Monoclinic SnSiO4 from first principles

The starting structure is that of SiO2 (P2_12_12_1), with half of the Si replaced by Sn in one ordered arrangement.

Method
The DFT code relaxed the cell in PBEsol, with the DFT code's soft PAW datasets, plane waves to 420 eV, Gaussian smearing of 0.02 eV. That geometry also served for the hybrid PBE0. A copy was also relaxed with the machine-learned potential SevenNet-0.

Computing times, on virtual CPUs of a shared Intel Xeon (Granite Rapids) server
Method | k-points | One run
PBEsol | 3×3×3 | 3.9 min on 1 CPU
r2SCAN | 3×3×3 | 1.7 min on 1 CPU
PBE0 | 2×2×2 | 14 min on 1 CPU
SevenNet-0 | n/a | under 1 s on 1 CPU
One run is the wall time to compute the 24-atom cell from scratch, at fixed geometry with those k-points, plus any analysis of its bands, orbitals and charges, which differs between methods.

The relaxed crystal lies within 0.1 Å of the higher symmetry C2221. In a test of crystals so near a higher symmetry, about one in twenty had stopped over 1 meV per atom short of its minimum.

Structure
data_SnSiO4
_symmetry_space_group_name_H-M 'P21'
_symmetry_Int_Tables_number 4
_cell_length_a 7.502
_cell_length_b 7.478
_cell_length_c 7.503
_cell_angle_alpha 90
_cell_angle_beta 90.05
_cell_angle_gamma 90
loop_
_atom_site_label
_atom_site_fract_x
_atom_site_fract_y
_atom_site_fract_z
O1 0.076 0.8175 0.0419
O2 0.3187 0.1607 0.7139
O3 0.2289 0.1245 0.2709
O4 0.0332 0.3757 0.532
O5 0.5944 0.3757 0.0929
O6 0.3532 0.6249 0.147
O7 0.7858 0.09 0.181
O8 0.4597 0.4311 0.423
Si1 0.4779 0.0215 0.7649
Si2 0.7356 0.2286 0.0212
Sn1 0.2661 0.2692 0.4837
Sn2 0.0155 0.9805 0.2345

Properties
Property | PBEsol | PBE0 | SevenNet-0
Band gap (eV) | 2.90 | 5.42 | n/a
Formation energy (eV/atom) | −2.083 | n/a | −2.088
Volume per atom (Å³) | 17.54 | n/a | 18.31
Bulk modulus (GPa) | n/a | n/a | 20

In PBEsol the gap is indirect; the valence edge is mainly O p; the conduction edge is mainly Sn s and O p. The force field rigid-ion Morse has no result, as it relaxes the crystal to another structure.

Stability
At 0 K, SevenNet-0 finds no imaginary vibration at the zone centre.